Relaxed structures: Ni3Fe

Biaxial strain was applied to Ni3Fe in the (111) plane. Positive strain is tensile. The atoms and the rest of the lattice relaxed, so that the only stress is the imposed one.

Ni3Fe (Pm-3m), spin-polarized, relaxed in rMS-RPBEl (VASP):
{"group": "Pm-3m", "cell": {"a": 3.513}, "sites": [["Fe", "1a", 0, 0, 0], ["Ni", "3c", 0, 0.5, 0.5]]}

Ni3Fe (Pm-3m), +1.5% biaxial strain in the (111) plane, spin-polarized, relaxed in r2SCAN (our DFT code):
{"group": "R-3m", "cell": {"a": 5.044, "c": 6.037}, "sites": [["Fe", "3a", 0, 0, 0], ["Ni", "9e", 0, 0.5, 0]]}

Ni3Fe (Pm-3m), +1.5% biaxial strain in the (111) plane, spin-polarized, relaxed in PBEsol (our DFT code):
{"group": "R-3m", "cell": {"a": 5.007, "c": 5.988}, "sites": [["Fe", "3a", 0, 0, 0], ["Ni", "9e", 0, 0.5, 0]]}

Ni3Fe (Pm-3m), +1.5% biaxial strain in the (111) plane, spin-polarized, relaxed in rMS-RPBEl (VASP):
{"group": "R-3m", "cell": {"a": 5.043, "c": 6.033}, "sites": [["Fe", "3a", 0, 0, 0], ["Ni", "9e", 0, 0.5, 0]]}

Ni3Fe (Pm-3m), +1.5% biaxial strain in the (111) plane, spin-polarized, relaxed in HSE06 (our DFT code):
{"group": "R-3m", "cell": {"a": 5.109, "c": 6.123}, "sites": [["Fe", "3a", 0, 0, 0], ["Ni", "9e", 0, 0.5, 0]]}

Ni3Fe (Pm-3m), +3% biaxial strain in the (111) plane, spin-polarized, relaxed in r2SCAN (our DFT code):
{"group": "R-3m", "cell": {"a": 5.118, "c": 5.988}, "sites": [["Fe", "3a", 0, 0, 0], ["Ni", "9e", 0, 0.5, 0]]}

Ni3Fe (Pm-3m), +3% biaxial strain in the (111) plane, spin-polarized, relaxed in PBEsol (our DFT code):
{"group": "R-3m", "cell": {"a": 5.081, "c": 5.935}, "sites": [["Fe", "3a", 0, 0, 0], ["Ni", "9e", 0, 0.5, 0]]}

Ni3Fe (Pm-3m), +3% biaxial strain in the (111) plane, spin-polarized, relaxed in rMS-RPBEl (VASP):
{"group": "R-3m", "cell": {"a": 5.118, "c": 5.982}, "sites": [["Fe", "3a", 0, 0, 0], ["Ni", "9e", 0, 0.5, 0]]}

Ni3Fe (Pm-3m), +3% biaxial strain in the (111) plane, spin-polarized, relaxed in HSE06 (our DFT code):
{"group": "R-3m", "cell": {"a": 5.184, "c": 6.079}, "sites": [["Fe", "3a", 0, 0, 0], ["Ni", "9e", 0, 0.5, 0]]}

Ni3Fe (Pm-3m), +4.5% biaxial strain in the (111) plane, spin-polarized, relaxed in r2SCAN (our DFT code):
{"group": "R-3m", "cell": {"a": 5.193, "c": 5.937}, "sites": [["Fe", "3a", 0, 0, 0], ["Ni", "9e", 0, 0.5, 0]]}

Ni3Fe (Pm-3m), +4.5% biaxial strain in the (111) plane, spin-polarized, relaxed in PBEsol (our DFT code):
{"group": "R-3m", "cell": {"a": 5.155, "c": 5.882}, "sites": [["Fe", "3a", 0, 0, 0], ["Ni", "9e", 0, 0.5, 0]]}

Ni3Fe (Pm-3m), +4.5% biaxial strain in the (111) plane, spin-polarized, relaxed in rMS-RPBEl (VASP):
{"group": "R-3m", "cell": {"a": 5.192, "c": 5.928}, "sites": [["Fe", "3a", 0, 0, 0], ["Ni", "9e", 0, 0.5, 0]]}

Ni3Fe (Pm-3m), +4.5% biaxial strain in the (111) plane, spin-polarized, relaxed in HSE06 (our DFT code):
{"group": "R-3m", "cell": {"a": 5.26, "c": 6.039}, "sites": [["Fe", "3a", 0, 0, 0], ["Ni", "9e", 0, 0.5, 0]]}

Ni3Fe (Pm-3m), +4.5% biaxial strain in the (111) plane, other dimensions held, spin-polarized, relaxed in r2SCAN (our DFT code):
{"group": "R-3m", "cell": {"a": 5.193, "c": 6.086}, "sites": [["Fe", "3a", 0, 0, 0], ["Ni", "9e", 0, 0.5, 0]]}

Ni3Fe (Pm-3m), +4.5% biaxial strain in the (111) plane, other dimensions held, spin-polarized, relaxed in PBEsol (our DFT code):
{"group": "R-3m", "cell": {"a": 5.155, "c": 6.041}, "sites": [["Fe", "3a", 0, 0, 0], ["Ni", "9e", 0, 0.5, 0]]}

Ni3Fe (Pm-3m), +4.5% biaxial strain in the (111) plane, other dimensions held, spin-polarized, relaxed in rMS-RPBEl (VASP):
{"group": "R-3m", "cell": {"a": 5.192, "c": 6.085}, "sites": [["Fe", "3a", 0, 0, 0], ["Ni", "9e", 0, 0.5, 0]]}

Ni3Fe (Pm-3m), +4.5% biaxial strain in the (111) plane, other dimensions held, spin-polarized, relaxed in HSE06 (our DFT code):
{"group": "R-3m", "cell": {"a": 5.26, "c": 6.164}, "sites": [["Fe", "3a", 0, 0, 0], ["Ni", "9e", 0, 0.5, 0]]}
